Trigonal InAlGa4As6 from first principles

InAlGa4As6 was modelled from InGa5N6 (P3m1; itself made from GaN by substitution) by replacing N by As, then replacing 20% of the Ga by Al in an ordered pattern.

The geometry is from PBEsol (VASP, 450 eV cutoff) under symmetry constraints. Single-point runs followed with the hybrid HSE06 (VASP). Values from the machine-learned potential PET-MAD-S 1.6+D3(BJ) follow a separate relaxation.

Computing times, on virtual CPUs of a shared server
Method | k-points | One run
PBEsol (VASP) | 8×8×2 | 4.5 min on 1 CPU
HSE06 (VASP) | 4×4×1 | 6.4 min on 4 CPUs
PET-MAD-S 1.6+D3(BJ) | n/a | under 1 s on 1 CPU
One run is the wall time to compute the 12-atom cell from scratch, at fixed geometry with those k-points, plus any analysis of its bands, orbitals and charges, which differs between methods.

data_InAlGa4As6
_symmetry_space_group_name_H-M 'P3m1'
_symmetry_Int_Tables_number 156
_cell_length_a 4.042
_cell_length_b 4.042
_cell_length_c 20.018
_cell_angle_alpha 90
_cell_angle_beta 90
_cell_angle_gamma 120
loop_
_atom_site_label
_atom_site_fract_x
_atom_site_fract_y
_atom_site_fract_z
As1 0.3333 0.6667 0.2994
As2 0 0 0.116
As3 0.3333 0.6667 0.6265
As4 0 0 0.4627
As5 0.3333 0.6667 0.9536
As6 0 0 0.79
Al1 0 0 0.3392
Ga1 0.3333 0.6667 0.5035
Ga2 0 0 0.6669
Ga3 0.3333 0.6667 0.8304
Ga4 0 0 0.9937
In1 0.3333 0.6667 0.1681

At 0 K, PET-MAD-S 1.6+D3(BJ) finds no imaginary vibration in a supercell of 48 atoms.

Property | Method and value
Band gap (eV) | PBEsol gives 0.16, HSE06 gives 1.10
Formation energy (eV/atom) | PBEsol gives −0.289, PET-MAD-S 1.6+D3(BJ) gives −0.428
Volume per atom (Å³) | PBEsol gives 23.60, PET-MAD-S 1.6+D3(BJ) gives 23.40
Bulk modulus (GPa) | PET-MAD-S 1.6+D3(BJ) gives 65

The PBEsol gap is so narrow that the bands may be crossed or inverted.